ScPtCo4 (F-43m)

This crystal was modelled from HfIrCo4 (F-43m) by replacing Hf by Sc, then replacing Ir by Pt.

Method
Structure relaxed by r2SCAN in our DFT code. Also run on that structure: r2SCAN-L (VASP). Relaxed separately: PBEsol (our DFT code) and the machine-learned potential SevenNet-l3i5.

Computing times, on virtual CPUs of a shared Intel Xeon server
Method | k-points | One run
r2SCAN (our DFT code) | 10×10×10 | 4.1 min on 1 CPU
PBEsol (our DFT code) | 10×10×10 | 2.2 min on 1 CPU
r2SCAN+rVV10 (our DFT code) | 10×10×10 | 3 min on 1 CPU
r2SCAN-L (VASP) | 10×10×10 | not given
SevenNet-l3i5 | n/a | 1.2 s on 1 CPU
PBEsol+DMFT (w2dynamics) | 16×16×16 | not given
One run is the wall time to compute the 6-atom cell from scratch, at fixed geometry with those k-points, plus any analysis of its bands, orbitals and charges, which differs between methods. DMFT's k-points and times are for primitive cells, which can have fewer atoms, and one run covers its bands and all the iterations of its loop.

r2SCAN tends to overstate a metal's moments. r2SCAN-L is an orbital-free form of r2SCAN, which takes the density's Laplacian in place of the kinetic energy density. The density of states is a broadened average over interpolated bands, and can be 20% or more from the value at the Fermi level itself. The spins were started parallel, and another order may lie lower.

Properties
Property | Method and value
Formation energy (eV/atom) | r2SCAN gives −0.337, PBEsol gives −0.301, SevenNet-l3i5 gives −0.318
Spin moment per atom (μB) | r2SCAN gives 1.15, PBEsol gives 1.05, r2SCAN-L gives 1.08
Volume per atom (Å³) | r2SCAN gives 12.94, PBEsol gives 12.53, SevenNet-l3i5 gives 13.33
Bulk modulus (GPa) | PBEsol gives 203, SevenNet-l3i5 gives 169
Density of states at E_F (states/eV per atom) | r2SCAN gives 0.96, PBEsol gives 1.25, r2SCAN-L gives 1.15
Shear modulus (GPa) | PBEsol gives 83, SevenNet-l3i5 gives 61
Debye temperature from elasticity (K) | PBEsol gives 404, SevenNet-l3i5 gives 351
Highest phonon at Γ (cm⁻¹) | r2SCAN gives 310, PBEsol gives 343, SevenNet-l3i5 gives 348

It has no band gap in r2SCAN, and the states at the Fermi level are mainly Co d. Dynamical mean-field theory (PBEsol+DMFT in w2dynamics; U = 7.3 eV and J = 0.88 eV on Co d) describes the paramagnet at 600 K. Such results depend on U and J. The paramagnet is a Fermi liquid. It has a mass enhancement of 2.3 and unscreened d moments of up to 0.8 μB.

Stability
At 0 K, r2SCAN finds no imaginary vibration at the zone centre.

Structure
The crystal is cubic, F-43m (No. 216), with a = 6.771 Å. Its sites are Co 16e (0.126, 0.126, 0.626); Sc 4a (0, 0, 0); Pt 4c (1/4, 1/4, 1/4).